Tetragonal Ti8Ir2AgAu from first principles

This crystal was derived from Ti4IrAu (P4/mmm) by replacing 50% of the Au by Ag in an ordered pattern.

r2SCAN: meta-GGA DFT (VASP), gave the structure
PBEsol: plane-wave DFT (VASP), relaxed for itself
MACE-MPA-0: machine-learned potential, relaxed for itself
r2SCAN-L: meta-GGA DFT (VASP), relaxed for itself

Computing times, on virtual CPUs of a shared Intel Xeon server
Method | k-points | One run
r2SCAN (VASP) | 7×7×7 | 3.9 min on 4 CPUs
PBEsol (VASP) | 7×7×7 | 3.9 min on 2 CPUs
MS2 (VASP) | 7×7×7 | 5.5 min on 4 CPUs
r2SCAN-L (VASP) | 7×7×7 | 2.3 min on 4 CPUs
MACE-MPA-0 | n/a | under 1 s on 1 CPU
One run is the wall time to compute the 12-atom cell from scratch, at fixed geometry with those k-points, plus any analysis of its bands, orbitals and charges, which differs between methods.

r2SCAN-L is an orbital-free form of r2SCAN, which takes the density's Laplacian in place of the kinetic energy density. The density of states is a broadened average over interpolated bands, and can be 20% or more from the value at the Fermi level itself.

Formation energy (eV/atom): r2SCAN gives −0.505, PBEsol gives −0.466, MACE-MPA-0 gives −0.458, r2SCAN-L gives −0.450
Volume per atom (Å³): r2SCAN gives 16.24, PBEsol gives 15.78, MACE-MPA-0 gives 16.25, r2SCAN-L gives 16.35
Bulk modulus (GPa): MACE-MPA-0 gives 158
Density of states within 0.4 eV of E_F (states/eV per atom): r2SCAN gives 0.52, PBEsol gives 0.61, r2SCAN-L gives 0.59

It has no band gap in r2SCAN, and the states at the Fermi level are mainly Ti d.

At 0 K, MACE-MPA-0 finds no imaginary vibration in a supercell of 48 atoms. Its r2SCAN energy of mixing from Ti4IrAu and Ti4IrAg in the P4/mmm structure is −4 meV/atom.

data_Ti8Ir2AgAu
_symmetry_space_group_name_H-M 'I4/mmm'
_symmetry_Int_Tables_number 139
_cell_length_a 4.28
_cell_length_b 4.28
_cell_length_c 21.275
_cell_angle_alpha 90
_cell_angle_beta 90
_cell_angle_gamma 90
loop_
_atom_site_label
_atom_site_fract_x
_atom_site_fract_y
_atom_site_fract_z
Ti1 0 0.5 0.0895
Ti2 0 0 0.3263
Ti3 0 0 0.1741
Ir1 0 0.5 0.25
Ag1 0 0 0.5
Au1 0 0 0